Ga8In4AsPSb10 (Cm)

Ga8In4AsPSb10 was built from Ga4Al2AsSb5 (P3m1; itself made from GaSb by substitution) by replacing 50% of the As by P in an ordered pattern, then replacing Al by In.

Our DFT code relaxed the cell in r2SCAN, with our DFT code's soft PAW datasets, plane waves to 500 eV, Gaussian smearing of 0.1 eV. A copy was also relaxed with PBEsol (our DFT code).

Computing times, on virtual CPUs of a shared Intel Xeon server
Method | k-points | One run
r2SCAN (our DFT code) | 7×5×7 | 4.7 min on 16 CPUs
r2SCAN (VASP) | 7×5×7 | not given
PBEsol (our DFT code) | 7×5×7 | 3.4 min on 16 CPUs
MVS (VASP) | 7×5×7 | not given
HSE06 (our DFT code) | 4×3×4 | 2.4 min on 16 CPUs
One run is the wall time to compute the 24-atom cell from scratch, at fixed geometry with those k-points, plus any analysis of its bands, orbitals and charges, which differs between methods.

The formation energy's elemental references include orthorhombic P.

data_Ga8In4AsPSb10
_symmetry_space_group_name_H-M 'Cm'
_symmetry_Int_Tables_number 8
_cell_length_a 43.672
_cell_length_b 4.375
_cell_length_c 7.571
_cell_angle_alpha 90
_cell_angle_beta 99.95
_cell_angle_gamma 90
loop_
_atom_site_label
_atom_site_fract_x
_atom_site_fract_y
_atom_site_fract_z
In1 0.6601 0 0.3285
In2 0.1603 0 0.8251
In3 0.251 0 0.251
In4 0.7519 0 0.752
Ga1 0.0029 0 0.0107
Ga2 0.5029 0 0.4953
Ga3 0.0735 0 0.4062
Ga4 0.5751 0 0.9088
Ga5 0.339 0 0.6714
Ga6 0.8387 0 0.173
Ga7 0.9214 0 0.5884
Ga8 0.4203 0 0.0866
P1 0.0183 0 0.3508
As1 0.5181 0 0.8522
Sb1 0.5946 0 0.2628
Sb2 0.0949 0 0.7599
Sb3 0.1858 0 0.1855
Sb4 0.6867 0 0.6868
Sb5 0.2774 0 0.6095
Sb6 0.7772 0 0.1119
Sb7 0.8594 0 0.5261
Sb8 0.3586 0 0.0254
Sb9 0.441 0 0.4392
Sb10 0.9409 0 0.9427

At 0 K, the machine-learned potential PET-OMAD-S finds no imaginary vibration in a supercell of 48 atoms.

Property | Method and value
Formation energy (eV/atom) | r2SCAN gives −0.213, PBEsol gives −0.088
Volume per atom (Å³) | r2SCAN gives 29.68, PBEsol gives 29.30

It has no band gap in r2SCAN.